Relaxed structures: Ga4PSb3

One point defect at a time was put into Ga4PSb3: P interstitial; H interstitial. The perfect cell has 32 atoms. Its lattice was held, and the atoms relaxed.

Ga4PSb3 (Amm2), relaxed in PBEsol (VASP):
{"group": "Amm2", "cell": {"a": 4.207, "b": 8.422, "c": 11.894}, "sites": [["Ga", "2b", 0.5, 0, 0], ["Ga", "2b", 0.5, 0, 0.4871], ["Ga", "4d", 0, 0.2333, 0.257], ["P", "2a", 0, 0, 0.3752], ["Sb", "2a", 0, 0, 0.8732], ["Sb", "4e", 0.5, 0.25, 0.1252]]}

A neutral P interstitial in Ga4PSb3 (Amm2), 32-atom cell, spin-polarized, relaxed in PBEsol (VASP):
33
Lattice="0 -8.4217 0 8.4142 -4.2108 5.9471 -8.4142 4.2108 5.9471" pbc="T T T"
Ga 4.21 -10.355 3.036
Ga 0.024 -6.387 3.005
Ga 0.008 -1.952 3.003
Ga -4.158 2.071 2.961
Ga 4.23 -6.479 3.117
Ga -4.189 -1.893 3.071
P -0.044 -8.376 4.381
Sb -4.208 -4.156 4.424
Sb -0.025 -4.165 4.422
Sb 4.193 -4.182 4.411
P -4.068 0.124 4.367
P 3.976 -8.43 4.464
Ga 1.952 -8.401 5.747
Ga -2.08 0.143 5.707
Ga 5.917 -8.247 5.799
Ga -5.926 0.007 5.832
Ga -6.305 -4.162 5.94
Ga 2.087 -4.155 5.911
Ga 6.281 -4.097 5.921
Ga -2.111 -4.122 5.956
Sb 6.359 -10.372 7.341
Sb -2.208 -1.948 7.332
Sb 2.171 -6.288 7.358
Sb -2.058 -6.234 7.449
Sb 6.28 -6.192 7.427
Sb 2.079 -2.065 7.42
Sb -6.279 2.125 7.392
Sb -6.211 -2.086 7.491
Ga -0.109 -2.138 8.846
Ga 0.135 -6.305 8.96
P -0.903 -4.014 9.99
Sb -0.015 -0.069 10.393
P 0.501 -5.215 11.084

A neutral H interstitial in Ga4PSb3 (Amm2), 32-atom cell, relaxed in PBEsol (VASP):
33
Lattice="0 -8.4217 0 8.4142 -4.2108 5.9471 -8.4142 4.2108 5.9471" pbc="T T T"
Sb -2.105 -2.151 1.505
Sb 2.105 -2.151 1.505
Ga 0 -5.984 2.74
Ga 4.198 -10.413 3.073
Ga 4.164 -6.485 3.102
Ga -4.198 -1.991 3.073
Ga 0 -2.011 3.055
Ga -4.164 1.936 3.102
H 0 -7.457 3.937
P 4.156 -8.452 4.471
Sb -4.219 -4.236 4.461
Sb 4.219 -4.236 4.461
Sb 0 -4.149 4.536
P -4.156 -0.03 4.471
P 0 -0.314 4.727
Ga 6.281 -8.41 5.723
Ga -6.281 0.012 5.723
Ga 2.161 -8.536 5.895
Ga -2.161 -0.114 5.895
Ga -6.332 -4.254 5.964
Ga -2.144 -4.279 5.985
Ga 2.144 -4.279 5.985
Ga 6.332 -4.254 5.964
Sb 6.238 -10.497 7.35
Sb -6.238 -2.075 7.35
Sb -2.103 -6.387 7.47
Sb 2.103 -6.387 7.47
Sb -2.136 -2.199 7.512
Sb 2.136 -2.199 7.512
Ga 0 -6.2 9.026
Ga 0 -2.292 9.023
P 0 -4.239 10.421
Sb 0 -0.035 10.388
